Orthorhombic Ga3AlN2Sb2 from first principles

This crystal was built from Ga3AlAs2Sb2 (Pmm2; itself made from GaSb by substitution) by replacing As by N.

PBEsol: plane-wave DFT (VASP), gave the structure
PET-OMAD-S: machine-learned potential, relaxed for itself

Computing times, on virtual CPUs of a shared server
Method | k-points | One run
PBEsol (VASP) | 10×10×4 | 3.3 min on 2 CPUs
PET-OMAD-S | n/a | under 1 s on 1 CPU
One run is the wall time to compute the 8-atom cell from scratch, at fixed geometry with those k-points, plus any analysis of its bands, orbitals and charges, which differs between methods.

The cell's proportions changed by 23% as it relaxed. A machine-learned potential finds that this structure, once disturbed, distorts and gains at least 97 meV per atom. The density of states is a broadened average over interpolated bands, and can be 20% or more from the value at the Fermi level itself.

data_Ga3AlN2Sb2
_symmetry_space_group_name_H-M 'Pmm2'
_symmetry_Int_Tables_number 25
_cell_length_a 3.275
_cell_length_b 3.947
_cell_length_c 11.376
_cell_angle_alpha 90
_cell_angle_beta 90
_cell_angle_gamma 90
loop_
_atom_site_label
_atom_site_fract_x
_atom_site_fract_y
_atom_site_fract_z
Al1 0 0 0.0439
Ga1 0.5 0.5 0.6961
Ga2 0 0 0.5365
Ga3 0.5 0.5 0.192
N1 0.5 0 0.631
N2 0.5 0 0.1276
Sb1 0 0.5 0.8878
Sb2 0 0.5 0.3851

At 0 K, PET-OMAD-S finds it unstable, with imaginary vibration in a supercell of 64 atoms (down to 324i cm⁻¹).

Formation energy (eV/atom): PBEsol gives −0.065, PET-OMAD-S gives −0.064
Volume per atom (Å³): PBEsol gives 18.38, PET-OMAD-S gives 18.39
Bulk modulus (GPa): PET-OMAD-S gives 76
Density of states at E_F (states/eV per atom): PBEsol gives 0.30

It has no band gap in PBEsol.